Relaxed structures: TiMoC

In TiMoC, every Ti atom was replaced by Zr or W. Each began in the structure of TiMoC, and the atoms and the lattice relaxed within its symmetry.

TiMoC (I41md), relaxed in optB88-vdW (CP2K):
{"group": "I4_1md", "cell": {"a": 4.263, "c": 8.566}, "sites": [["C", "4a", 0, 0, 0.5004], ["Mo", "4a", 0, 0, 0.7397], ["Ti", "4a", 0, 0, 0.2599]]}

ZrMoC (I41md), relaxed in PBEsol (our DFT code):
{"group": "I4_1md", "cell": {"a": 4.426, "c": 8.836}, "sites": [["C", "4a", 0, 0, 0.507], ["Mo", "4a", 0, 0, 0.7357], ["Zr", "4a", 0, 0, 0.2572]]}

ZrMoC (I41md), relaxed in r2SCAN (our DFT code):
{"group": "I4_1md", "cell": {"a": 4.461, "c": 8.931}, "sites": [["C", "4a", 0, 0, 0.5071], ["Mo", "4a", 0, 0, 0.7342], ["Zr", "4a", 0, 0, 0.2587]]}

ZrMoC (I41md), relaxed in optB88-vdW (CP2K):
{"group": "I4_1md", "cell": {"a": 4.471, "c": 8.905}, "sites": [["C", "4a", 0, 0, 0.5067], ["Mo", "4a", 0, 0, 0.7362], ["Zr", "4a", 0, 0, 0.2571]]}

WMoC (I41md), relaxed in r2SCAN (our DFT code):
{"group": "I4_1md", "cell": {"a": 4.298, "c": 7.989}, "sites": [["C", "4a", 0, 0, 0.5], ["Mo", "4a", 0, 0, 0.7598], ["W", "4a", 0, 0, 0.2402]]}

WMoC (I41md), relaxed in optB88-vdW (CP2K):
{"group": "I4_1md", "cell": {"a": 4.313, "c": 8.028}, "sites": [["C", "4a", 0, 0, 0.4995], ["Mo", "4a", 0, 0, 0.7603], ["W", "4a", 0, 0, 0.2402]]}

ZrMoC (I41md), held on the lattice of TiMoC, relaxed in PBEsol (our DFT code):
{"group": "I4_1md", "cell": {"a": 4.219, "c": 8.507}, "sites": [["C", "4a", 0, 0, 0.507], ["Mo", "4a", 0, 0, 0.7428], ["Zr", "4a", 0, 0, 0.2502]]}

ZrMoC (I41md), held on the lattice of TiMoC, relaxed in r2SCAN (our DFT code):
{"group": "I4_1md", "cell": {"a": 4.248, "c": 8.58}, "sites": [["C", "4a", 0, 0, 0.507], ["Mo", "4a", 0, 0, 0.7416], ["Zr", "4a", 0, 0, 0.2514]]}

ZrMoC (I41md), held on the lattice of TiMoC, relaxed in optB88-vdW (CP2K):
{"group": "I4_1md", "cell": {"a": 4.263, "c": 8.566}, "sites": [["C", "4a", 0, 0, 0.5067], ["Mo", "4a", 0, 0, 0.7436], ["Zr", "4a", 0, 0, 0.2497]]}
